Relaxed structures: TlIn2P3

A uniaxial stress strained TlIn2P3 along [1-100]. Positive strain is tensile. Indices refer to the conventional cell of the ordered crystal (P3m1). On the cubic axes of the simpler crystal in which In and Tl aren't told apart, [1-100] is of the type <211>. The atoms and the rest of the lattice relaxed, so that the only stress is the imposed one.

TlIn2P3 (P3m1), +1.5% uniaxial strain along [1-100], relaxed in PBEsol:
{"group": "Cm", "cell": {"a": 7.363, "b": 4.164, "c": 10.226, "beta": 90.43}, "sites": [["In", "2a", 0.1658, 0.5, 0.6642], ["In", "2a", 0.3326, 0, 0.3344], ["P", "2a", 0.001, 0, 0.2544], ["P", "2a", 0.1676, 0.5, 0.9129], ["P", "2a", 0.3342, 0, 0.584], ["Tl", "2a", 0.4988, 0.5, 0.0001]]}

TlIn2P3 (P3m1), +3% uniaxial strain along [1-100], relaxed in PBEsol:
{"group": "Cm", "cell": {"a": 7.472, "b": 4.143, "c": 10.196, "beta": 90.83}, "sites": [["In", "2a", 0.1652, 0.5, 0.6637], ["In", "2a", 0.332, 0, 0.334], ["P", "2a", 0.0017, 0, 0.2549], ["P", "2a", 0.1682, 0.5, 0.9133], ["P", "2a", 0.335, 0, 0.5844], ["Tl", "2a", 0.4979, 0.5, 0.9996]]}

TlIn2P3 (P3m1), +4.5% uniaxial strain along [1-100], relaxed in PBEsol:
{"group": "Cm", "cell": {"a": 7.581, "b": 4.124, "c": 10.164, "beta": 91.21}, "sites": [["In", "2a", 0.1648, 0.5, 0.6633], ["In", "2a", 0.3315, 0, 0.3336], ["P", "2a", 0.0024, 0, 0.2554], ["P", "2a", 0.1687, 0.5, 0.9137], ["P", "2a", 0.3358, 0, 0.5849], ["Tl", "2a", 0.4968, 0.5, 0.9991]]}

TlIn2P3 (P3m1), +4.5% uniaxial strain along [1-100], other dimensions held, relaxed in PBEsol:
{"group": "Cm", "cell": {"a": 7.58, "b": 4.188, "c": 10.255, "beta": 90.0}, "sites": [["In", "2a", 0.1648, 0.5, 0.3365], ["In", "2a", 0.3316, 0, 0.6662], ["P", "2a", 0.0022, 0, 0.7447], ["P", "2a", 0.1687, 0.5, 0.0865], ["P", "2a", 0.3354, 0, 0.4153], ["Tl", "2a", 0.4973, 0.5, 0.0008]]}
